Relaxed structures: BaZnTe2O7

In BaZnTe2O7, one Te atom in 8 (6-fold site) was replaced by Sb or I. All runs used one cell of 44 atoms, in which the atoms and the lattice relaxed.

BaZnTe2O7 (Ama2), relaxed in r2SCAN:
{"group": "Ama2", "cell": {"a": 5.56, "b": 15.403, "c": 7.322}, "sites": [["Ba", "4b", 0.25, 0.2105, 0.9995], ["O", "4a", 0, 0, 0.1281], ["O", "4b", 0.25, 0.3653, 0.4979], ["O", "4b", 0.25, 0.4841, 0.9664], ["O", "8c", 0.0059, 0.1443, 0.6889], ["O", "8c", 0.0061, 0.3442, 0.8087], ["Te", "4b", 0.25, 0.4223, 0.738], ["Te", "4b", 0.25, 0.4266, 0.2541], ["Zn", "4b", 0.25, 0.1152, 0.4834]]}

BaZnTe2O7 (Ama2), relaxed in PBEsol:
{"group": "Ama2", "cell": {"a": 5.552, "b": 15.329, "c": 7.302}, "sites": [["Ba", "4b", 0.25, 0.2105, 0.9992], ["O", "4a", 0, 0, 0.1245], ["O", "4b", 0.25, 0.3632, 0.4974], ["O", "4b", 0.25, 0.4842, 0.9685], ["O", "8c", 0.0046, 0.3425, 0.8092], ["O", "8c", 0.008, 0.145, 0.6897], ["Te", "4b", 0.25, 0.4214, 0.7376], ["Te", "4b", 0.25, 0.4271, 0.2535], ["Zn", "4b", 0.25, 0.1156, 0.484]]}

BaZnTe2O7 (Ama2), relaxed in HISS:
{"group": "Ama2", "cell": {"a": 5.519, "b": 15.413, "c": 7.268}, "sites": [["Ba", "4b", 0.25, 0.2125, 0.9986], ["O", "4a", 0, 0, 0.1336], ["O", "4b", 0.25, 0.3688, 0.4979], ["O", "4b", 0.25, 0.4831, 0.9649], ["O", "8c", 0.004, 0.143, 0.6892], ["O", "8c", 0.0078, 0.346, 0.8069], ["Te", "4b", 0.25, 0.4232, 0.7376], ["Te", "4b", 0.25, 0.4267, 0.2552], ["Zn", "4b", 0.25, 0.114, 0.4825]]}

Sb substituting for Te (6-fold site) in BaZnTe2O7 (Ama2), 1 in 8, spin-polarized, relaxed in r2SCAN:
44
Lattice="0 -7.7121 -3.6491 -5.55 0.0022 -7.3028 5.55 0.0022 -7.3028" pbc="T T T"
O -0.042 -5.493 -15.981
Zn -1.388 -5.936 -14.483
O 1.383 -7.476 -14.358
O -2.812 -5.313 -13.211
O 0.037 -5.313 -13.211
O 2.743 -5.304 -13.215
Te -1.388 -1.155 -12.833
Te 1.397 -6.523 -12.685
O 0.04 -2.232 -12.302
O -2.771 -7.698 -11.872
O -0.004 -7.698 -11.872
O 2.739 -7.698 -11.884
Ba -1.388 -4.479 -10.955
Ba 4.163 -4.461 -10.951
O -4.149 -5.611 -10.936
O 1.374 -5.611 -10.936
Zn 1.392 -1.81 -10.832
O -1.388 -0.236 -10.684
O 2.774 -2.451 -9.586
O -2.738 -2.393 -9.556
O -0.037 -2.393 -9.556
Te -4.163 -6.576 -9.164
Te 1.388 -6.576 -9.164
Sb 4.163 -1.188 -9.052
Te -1.388 -1.17 -9.016
O -2.748 -5.472 -8.676
O -0.027 -5.472 -8.676
O 2.817 -5.495 -8.678
Ba -4.163 -3.237 -7.304
Ba 1.388 -3.237 -7.304
O -1.388 -2.067 -7.288
O 4.163 -2.11 -7.252
Zn -1.388 -5.924 -7.192
O 1.392 -7.478 -7.055
O 0.032 -5.306 -5.912
Te -1.388 -1.065 -5.46
Te 1.378 -6.525 -5.382
O -2.813 -2.189 -5.031
O 0.038 -2.189 -5.031
O 2.735 -2.234 -4.999
O 0.036 -7.7 -4.581
Zn 1.383 -1.812 -3.529
O -1.388 -0.233 -3.495
O 0.001 -2.453 -2.283

Sb substituting for Te (6-fold site) in BaZnTe2O7 (Ama2), 1 in 8, spin-polarized, relaxed in PBEsol:
44
Lattice="0 -7.6758 -3.6395 -5.544 -0.001 -7.2768 5.544 -0.001 -7.2768" pbc="T T T"
O -0.053 -5.466 -15.93
Zn -1.386 -5.905 -14.436
O 1.381 -7.445 -14.323
O -2.801 -5.269 -13.169
O 0.029 -5.269 -13.169
O 2.748 -5.257 -13.17
Te -1.386 -1.144 -12.788
Te 1.397 -6.487 -12.633
O 0.052 -2.235 -12.27
O -2.766 -7.669 -11.807
O -0.006 -7.669 -11.807
O 2.738 -7.667 -11.812
O -4.138 -5.557 -10.892
O 1.366 -5.557 -10.892
Ba -1.386 -4.457 -10.914
Ba 4.158 -4.434 -10.903
Zn 1.395 -1.813 -10.8
O -1.386 -0.238 -10.67
O 2.762 -2.467 -9.554
O -2.742 -2.413 -9.53
O -0.03 -2.413 -9.53
Te -4.156 -6.561 -9.122
Te 1.384 -6.561 -9.122
Te -1.386 -1.187 -8.991
Sb 4.158 -1.204 -9.024
O 2.825 -5.465 -8.653
O -2.734 -5.436 -8.648
O -0.038 -5.436 -8.648
Ba -4.165 -3.221 -7.286
Ba 1.393 -3.221 -7.286
O -1.386 -2.097 -7.261
Zn -1.386 -5.887 -7.169
O 4.158 -2.137 -7.226
O 1.391 -7.444 -7.047
O 0.024 -5.256 -5.893
Te -1.386 -1.056 -5.456
Te 1.375 -6.486 -5.357
O -2.821 -2.19 -5.03
O 0.049 -2.19 -5.03
O 2.72 -2.234 -4.993
O 0.034 -7.666 -4.535
Zn 1.377 -1.812 -3.524
O -1.386 -0.222 -3.49
O 0.01 -2.466 -2.278

Sb substituting for Te (6-fold site) in BaZnTe2O7 (Ama2), 1 in 8, spin-polarized, relaxed in HISS:
44
Lattice="0 -7.7533 -3.6471 -5.5027 -0.004 -7.2858 5.5027 -0.004 -7.2858" pbc="T T T"
O -0.029 -5.566 -15.978
Zn -1.376 -6.024 -14.472
O 1.371 -7.508 -14.313
O -2.785 -5.37 -13.192
O 0.033 -5.37 -13.192
O 2.705 -5.39 -13.172
Te -1.376 -1.169 -12.792
Te 1.352 -6.571 -12.67
O 0.021 -2.244 -12.285
O 2.671 -7.752 -11.885
O -2.73 -7.73 -11.893
O -0.021 -7.73 -11.893
Ba 4.127 -4.544 -10.97
O -4.095 -5.697 -10.929
O 1.344 -5.697 -10.929
Ba -1.376 -4.451 -10.93
Zn 1.362 -1.763 -10.83
O -1.376 -0.282 -10.643
O 2.883 -2.479 -9.558
O -2.742 -2.366 -9.496
O -0.009 -2.366 -9.496
Te -4.109 -6.6 -9.179
Te 1.357 -6.6 -9.179
Te -1.376 -1.184 -8.986
Sb 4.127 -1.095 -8.976
O 2.78 -5.562 -8.693
O -2.735 -5.505 -8.665
O -0.016 -5.505 -8.665
O -1.376 -2.026 -7.258
Zn -1.376 -5.995 -7.185
Ba -4.122 -3.316 -7.243
Ba 1.371 -3.316 -7.243
O 4.127 -2.029 -7.23
O 1.38 -7.504 -7.028
O 0.047 -5.386 -5.886
Te 1.4 -6.567 -5.384
Te -1.376 -1.11 -5.449
O -2.778 -2.206 -5.006
O 0.027 -2.206 -5.006
O 2.731 -2.24 -4.999
O 0.081 -7.748 -4.599
Zn 1.389 -1.759 -3.544
O -1.376 -0.247 -3.446
O -0.131 -2.475 -2.272

I substituting for Te (6-fold site) in BaZnTe2O7 (Ama2), 1 in 8, spin-polarized, relaxed in r2SCAN:
44
Lattice="0 -7.708 -3.6995 -5.6053 -0.0399 -7.3144 5.6053 -0.0399 -7.3144" pbc="T T T"
O -0.032 -5.566 -16.081
Zn -1.401 -5.983 -14.568
O 1.405 -7.516 -14.4
O -2.84 -5.35 -13.298
O 0.038 -5.35 -13.298
O 2.777 -5.411 -13.215
Te -1.401 -1.191 -12.849
Te 1.362 -6.567 -12.719
O 0.031 -2.275 -12.371
O -2.726 -7.729 -11.961
O -0.076 -7.729 -11.961
O -4.1 -5.62 -10.98
O 1.298 -5.62 -10.98
Ba 4.204 -4.56 -11.025
Ba -1.401 -4.507 -11.003
Zn 1.384 -1.804 -10.888
O -1.401 -0.305 -10.775
O 2.867 -2.467 -9.6
O -2.778 -2.428 -9.593
O -0.025 -2.428 -9.593
Te -4.169 -6.577 -9.21
Te 1.367 -6.577 -9.21
I 4.204 -1.287 -9.071
Te -1.401 -1.241 -9.076
O 2.835 -5.526 -8.767
O -2.773 -5.468 -8.681
O -0.029 -5.468 -8.681
O 2.587 -0.086 -8.128
Ba -4.175 -3.271 -7.306
Ba 1.373 -3.271 -7.306
O -1.401 -2.153 -7.325
O 4.204 -2.204 -7.304
Zn -1.401 -5.96 -7.211
O 1.397 -7.476 -7.086
O 0.026 -5.371 -5.9
Te -1.401 -1.167 -5.554
Te 1.441 -6.527 -5.405
O -2.834 -2.248 -5.05
O 0.031 -2.248 -5.05
O 2.772 -2.235 -5.057
Zn 1.418 -1.764 -3.573
O -1.401 -0.3 -3.526
O -0.064 -2.427 -2.286
O 0.216 -0.046 -0.814

I substituting for Te (6-fold site) in BaZnTe2O7 (Ama2), 1 in 8, spin-polarized, relaxed in PBEsol:
44
Lattice="0 -7.6776 -3.688 -5.5887 -0.0386 -7.294 5.5887 -0.0386 -7.294" pbc="T T T"
O -0.047 -5.538 -16.042
Zn -1.397 -5.955 -14.529
O 1.403 -7.484 -14.375
O -2.823 -5.306 -13.261
O 0.028 -5.306 -13.261
O 2.778 -5.358 -13.183
Te -1.397 -1.173 -12.804
Te 1.363 -6.526 -12.679
O 0.042 -2.274 -12.343
O -2.729 -7.706 -11.897
O -0.066 -7.706 -11.897
Ba -1.397 -4.485 -10.97
Ba 4.192 -4.533 -10.988
O -4.092 -5.57 -10.945
O 1.297 -5.57 -10.945
Zn 1.385 -1.803 -10.859
O -1.397 -0.301 -10.754
O 2.844 -2.483 -9.574
O -2.779 -2.446 -9.57
O -0.016 -2.446 -9.57
Te -4.157 -6.561 -9.176
Te 1.363 -6.561 -9.176
Te -1.397 -1.252 -9.045
I 4.192 -1.288 -9.038
O 2.842 -5.499 -8.748
O -2.757 -5.43 -8.664
O -0.038 -5.43 -8.664
O 2.61 -0.078 -8.093
Ba -4.16 -3.26 -7.283
Ba 1.366 -3.26 -7.283
O -1.397 -2.179 -7.301
O 4.192 -2.21 -7.281
Zn -1.397 -5.931 -7.197
O 1.391 -7.445 -7.081
O 0.016 -5.319 -5.889
Te -1.397 -1.151 -5.534
Te 1.431 -6.488 -5.385
O -2.838 -2.248 -5.043
O 0.043 -2.248 -5.043
O 2.752 -2.236 -5.049
Zn 1.409 -1.764 -3.565
O -1.397 -0.288 -3.54
O -0.05 -2.444 -2.279
O 0.185 -0.039 -0.799

I substituting for Te (6-fold site) in BaZnTe2O7 (Ama2), 1 in 8, spin-polarized, relaxed in HISS:
44
Lattice="0 -7.7084 -3.6626 -5.5693 -0.0329 -7.2558 5.5693 -0.0329 -7.2558" pbc="T T T"
O -0.02 -5.577 -15.961
Zn -1.392 -5.994 -14.45
O 1.392 -7.49 -14.274
O -2.83 -5.368 -13.184
O 0.046 -5.368 -13.184
O 2.744 -5.422 -13.086
Te -1.392 -1.184 -12.751
Te 1.349 -6.571 -12.613
O 0.02 -2.246 -12.27
O -2.705 -7.72 -11.902
O -0.08 -7.72 -11.902
O -4.054 -5.661 -10.887
O 1.27 -5.661 -10.887
Ba -1.392 -4.475 -10.905
Ba 4.177 -4.523 -10.925
Zn 1.373 -1.774 -10.792
O -1.392 -0.317 -10.685
O -2.749 -2.394 -9.501
O -0.035 -2.394 -9.501
O 2.864 -2.42 -9.505
Te -4.138 -6.575 -9.144
Te 1.353 -6.575 -9.144
I 4.177 -1.26 -8.987
Te -1.392 -1.217 -9.003
O 2.804 -5.544 -8.705
O -2.766 -5.487 -8.601
O -0.019 -5.487 -8.601
O 2.563 -0.074 -8.101
O -1.392 -2.091 -7.261
Ba -4.152 -3.297 -7.237
Ba 1.367 -3.297 -7.237
O 4.177 -2.159 -7.241
Zn -1.392 -5.968 -7.131
O 1.393 -7.457 -7.018
O 0.04 -5.389 -5.831
Te -1.392 -1.166 -5.518
Te 1.436 -6.538 -5.357
O -2.803 -2.226 -5.008
O 0.018 -2.226 -5.008
O 2.764 -2.214 -5.014
Zn 1.412 -1.741 -3.536
O -1.392 -0.313 -3.444
O -0.079 -2.387 -2.249
O 0.221 -0.041 -0.845
